Computed properties of Ga2TeSe (Ima2)

This crystal was derived from In2TeSe (Ima2; itself made from InTe by substitution) by replacing In by Ga.

The geometry is from PBEsol (VASP, 450 eV cutoff) under symmetry constraints. Single-point runs followed with the hybrid HSE06 (VASP). Values from the machine-learned potential PET-MAD-S 1.6 follow a separate relaxation.

Computing times, on virtual CPUs of a shared AMD EPYC server
Method | k-points | One run
PBEsol (VASP) | 7×7×7 | 5 min on 1 CPU
r2SCAN (VASP) | 7×7×7 | 7.6 min on 2 CPUs
TM (VASP) | 7×7×7 | 7.3 min on 2 CPUs
HSE06 (VASP) | 4×4×4 | 36 min on 16 CPUs
PET-MAD-S 1.6 | n/a | under 1 s on 1 CPU
One run is the wall time to compute the 8-atom cell from scratch, at fixed geometry with those k-points, plus any analysis of its bands, orbitals and charges, which differs between methods.

A machine-learned potential finds that this structure, once disturbed, distorts and gains at least 12 meV per atom. Spin-orbit coupling is left out of the properties listed below, though the crystal holds Te.

Band gap (eV): PBEsol gives 0.00, HSE06 gives 0.22
Formation energy (eV/atom): PBEsol gives −0.294, PET-MAD-S 1.6 gives −0.355
Volume per atom (Å³): PBEsol gives 24.33, PET-MAD-S 1.6 gives 26.69

It has no band gap in PBEsol.

At 0 K, PET-MAD-S 1.6 finds it unstable, with imaginary vibration at the zone centre (down to 45i cm⁻¹).

The crystal is orthorhombic (Ima2). Its primitive cell in JSON:
{"lattice_angstrom": [[-3.1837, 3.9046, 3.9137], [3.1837, -3.9046, 3.9137], [3.1837, 3.9046, -3.9137]], "species": ["Se", "Se", "Ga", "Ga", "Ga", "Ga", "Te", "Te"], "fractional": [[0.0928, 0.1727, 0.42], [0.7527, 0.6727, 0.58], [0.2545, 0.2545, 0.0], [0.2545, 0.7545, 0.5], [0.7581, 0.2581, 0.5], [0.7581, 0.7581, 0.0], [0.7529, 0.3146, 0.9383], [0.3764, 0.8146, 0.0617]]}